Relaxed structures: Nb6PtGa

Films of Nb6PtGa with (100) faces were cut to different thicknesses. Each has the bulk's composition, and bare surfaces. Indices refer to the conventional cell of the ordered crystal (I4/mmm). On the tetragonal axes of the simpler crystal in which Ga and Pt aren't told apart, (100) is of the type {110}. The in-plane lattice was held at the bulk's, and all atoms relaxed.

Nb6PtGa (I4/mmm), relaxed in PBEsol:
{"group": "I4/mmm", "cell": {"a": 4.756, "c": 11.92}, "sites": [["Ga", "2b", 0, 0, 0.5], ["Nb", "4e", 0, 0, 0.2554], ["Nb", "8g", 0, 0.5, 0.124], ["Pt", "2a", 0, 0, 0]]}

The (100) surface of Nb6PtGa (I4/mmm), 4.8 Å film, relaxed in r2SCAN:
16
Lattice="4.7889 0 0 0 12.0415 0 0 0 15.3797" pbc="T T F"
Ga 2.394 0 6.14
Nb 0 1.521 6.591
Nb 2.394 2.943 6.561
Nb 2.394 9.099 6.561
Nb 0 10.521 6.591
Nb 0 4.515 6.653
Pt 2.394 6.021 6.666
Nb 0 7.527 6.653
Pt 0 0 8.714
Nb 2.394 1.506 8.727
Nb 2.394 10.536 8.727
Nb 0 3.078 8.819
Nb 2.394 4.5 8.789
Nb 2.394 7.542 8.789
Nb 0 8.963 8.819
Ga 0 6.021 9.24

The (100) surface of Nb6PtGa (I4/mmm), 4.8 Å film, relaxed in PBEsol:
16
Lattice="4.7563 0 0 0 11.9189 0 0 0 15.3797" pbc="T T F"
Ga 2.378 0 6.154
Nb 0 1.509 6.588
Nb 2.378 2.923 6.571
Nb 2.378 8.995 6.571
Nb 0 10.41 6.588
Nb 0 4.485 6.667
Pt 2.378 5.959 6.658
Nb 0 7.434 6.667
Pt 0 0 8.722
Nb 2.378 1.474 8.713
Nb 2.378 10.444 8.713
Nb 0 3.036 8.809
Nb 2.378 4.451 8.791
Nb 2.378 7.468 8.791
Nb 0 8.883 8.809
Ga 0 5.959 9.225

The (100) surface of Nb6PtGa (I4/mmm), 7.1 Å film, relaxed in r2SCAN:
24
Lattice="4.7889 0 0 0 12.0415 0 0 0 17.7595" pbc="T T F"
Ga 2.394 0 6.112
Nb 0 1.492 6.579
Nb 2.394 2.904 6.552
Nb 0 4.473 6.587
Nb 0 7.569 6.587
Nb 2.394 9.137 6.552
Nb 0 10.55 6.579
Pt 2.394 6.021 6.705
Pt 0 0 8.88
Nb 2.394 1.426 8.88
Nb 0 3.039 8.88
Nb 2.394 4.464 8.88
Ga 0 6.021 8.88
Nb 2.394 7.577 8.88
Nb 0 9.003 8.88
Nb 2.394 10.615 8.88
Pt 2.394 6.021 11.054
Nb 0 1.492 11.18
Nb 2.394 2.904 11.207
Nb 0 4.473 11.172
Nb 0 7.569 11.172
Nb 2.394 9.137 11.207
Nb 0 10.55 11.18
Ga 2.394 0 11.647

The (100) surface of Nb6PtGa (I4/mmm), 7.1 Å film, relaxed in PBEsol:
24
Lattice="4.7563 0 0 0 11.9189 0 0 0 17.7595" pbc="T T F"
Ga 2.378 0 6.148
Nb 0 1.486 6.596
Nb 2.378 2.881 6.577
Nb 0 4.434 6.597
Nb 0 7.485 6.597
Nb 2.378 9.038 6.577
Nb 0 10.432 6.596
Pt 2.378 5.959 6.687
Pt 0 0 8.88
Nb 2.378 1.412 8.88
Nb 0 3.013 8.88
Nb 2.378 4.427 8.88
Ga 0 5.959 8.88
Nb 2.378 7.492 8.88
Nb 0 8.906 8.88
Nb 2.378 10.507 8.88
Pt 2.378 5.959 11.073
Nb 0 1.486 11.163
Nb 2.378 2.881 11.183
Nb 0 4.434 11.162
Nb 0 7.485 11.162
Nb 2.378 9.038 11.183
Nb 0 10.432 11.163
Ga 2.378 0 11.612

The (100) surface of Nb6PtGa (I4/mmm), 9.5 Å film, relaxed in r2SCAN:
32
Lattice="4.7889 0 0 0 12.0415 0 0 0 20.1392" pbc="T T F"
Ga 2.394 0 6.119
Nb 2.394 2.877 6.511
Nb 2.394 9.164 6.511
Nb 0 4.456 6.594
Pt 2.394 6.021 6.64
Nb 0 7.586 6.594
Nb 0 1.447 6.658
Nb 0 10.595 6.658
Nb 2.394 4.474 8.807
Nb 2.394 7.568 8.807
Nb 2.394 1.458 8.864
Nb 0 3.059 8.892
Ga 0 6.021 8.895
Nb 0 8.982 8.892
Nb 2.394 10.583 8.864
Pt 0 0 9.093
Pt 2.394 6.021 11.046
Ga 2.394 0 11.244
Nb 2.394 2.961 11.247
Nb 2.394 9.08 11.247
Nb 0 1.547 11.332
Nb 0 4.562 11.275
Nb 0 7.479 11.275
Nb 0 10.495 11.332
Pt 0 0 13.5
Nb 2.394 1.565 13.545
Nb 2.394 4.574 13.481
Nb 2.394 7.468 13.481
Nb 2.394 10.477 13.545
Nb 0 3.144 13.628
Nb 0 8.898 13.628
Ga 0 6.021 14.02

The (100) surface of Nb6PtGa (I4/mmm), 9.5 Å film, relaxed in PBEsol:
32
Lattice="4.7563 0 0 0 11.9189 0 0 0 20.1392" pbc="T T F"
Ga 2.378 0 6.158
Nb 2.378 2.866 6.548
Nb 2.378 9.053 6.548
Nb 0 4.423 6.608
Pt 2.378 5.959 6.634
Nb 0 7.496 6.608
Nb 0 1.453 6.657
Nb 0 10.466 6.657
Nb 2.378 4.445 8.837
Nb 2.378 7.474 8.837
Nb 2.378 1.447 8.869
Nb 0 3.034 8.9
Ga 0 5.959 8.899
Nb 0 8.885 8.9
Nb 2.378 10.471 8.869
Pt 0 0 9.042
Pt 2.378 5.959 11.097
Ga 2.378 0 11.24
Nb 2.378 2.926 11.24
Nb 2.378 8.993 11.24
Nb 0 1.514 11.302
Nb 0 4.512 11.27
Nb 0 7.407 11.27
Nb 0 10.404 11.302
Pt 0 0 13.505
Nb 2.378 1.537 13.531
Nb 2.378 4.506 13.482
Nb 2.378 7.413 13.482
Nb 2.378 10.382 13.531
Nb 0 3.094 13.591
Nb 0 8.825 13.591
Ga 0 5.959 13.981

The (100) surface of Nb6PtGa (I4/mmm), 11.9 Å film, relaxed in r2SCAN:
40
Lattice="4.7889 0 0 0 12.0415 0 0 0 22.5189" pbc="T T F"
Ga 2.394 0 6.119
Nb 2.394 2.911 6.543
Nb 2.394 9.13 6.543
Nb 0 1.478 6.588
Nb 0 4.462 6.564
Pt 2.394 6.021 6.627
Nb 0 7.58 6.564
Nb 0 10.564 6.588
Nb 2.394 1.468 8.851
Nb 0 3.07 8.872
Nb 2.394 4.516 8.868
Ga 0 6.021 8.865
Nb 2.394 7.526 8.868
Nb 0 8.972 8.872
Nb 2.394 10.574 8.851
Pt 0 0 8.969
Ga 2.394 0 11.259
Nb 0 1.526 11.259
Nb 2.394 2.942 11.259
Nb 0 4.546 11.259
Pt 2.394 6.021 11.259
Nb 0 7.496 11.259
Nb 2.394 9.099 11.259
Nb 0 10.516 11.259
Pt 0 0 13.55
Nb 0 3.07 13.647
Nb 0 8.972 13.647
Nb 2.394 1.468 13.668
Nb 2.394 4.516 13.651
Ga 0 6.021 13.654
Nb 2.394 7.526 13.651
Nb 2.394 10.574 13.668
Nb 0 1.478 15.931
Pt 2.394 6.021 15.892
Nb 0 10.564 15.931
Nb 2.394 2.911 15.976
Nb 0 4.462 15.955
Nb 0 7.58 15.955
Nb 2.394 9.13 15.976
Ga 2.394 0 16.4

The (100) surface of Nb6PtGa (I4/mmm), 11.9 Å film, relaxed in PBEsol:
40
Lattice="4.7563 0 0 0 11.9189 0 0 0 22.5189" pbc="T T F"
Ga 2.378 0 6.165
Nb 0 1.472 6.611
Nb 2.378 2.891 6.576
Nb 0 4.429 6.595
Pt 2.378 5.959 6.645
Nb 0 7.49 6.595
Nb 2.378 9.028 6.576
Nb 0 10.447 6.611
Nb 2.378 1.451 8.864
Nb 0 3.036 8.888
Nb 2.378 4.471 8.889
Ga 0 5.959 8.887
Nb 2.378 7.448 8.889
Nb 0 8.883 8.888
Nb 2.378 10.468 8.864
Pt 0 0 8.964
Ga 2.378 0 11.259
Nb 0 1.501 11.259
Nb 2.378 2.908 11.259
Nb 0 4.49 11.259
Pt 2.378 5.959 11.259
Nb 0 7.429 11.259
Nb 2.378 9.011 11.259
Nb 0 10.418 11.259
Pt 0 0 13.555
Nb 0 3.036 13.631
Nb 2.378 4.471 13.63
Ga 0 5.959 13.632
Nb 2.378 7.448 13.63
Nb 0 8.883 13.631
Nb 2.378 1.451 13.655
Nb 2.378 10.468 13.655
Nb 0 1.472 15.908
Nb 2.378 2.891 15.943
Nb 0 4.429 15.924
Pt 2.378 5.959 15.874
Nb 0 7.49 15.924
Nb 2.378 9.028 15.943
Nb 0 10.447 15.908
Ga 2.378 0 16.354
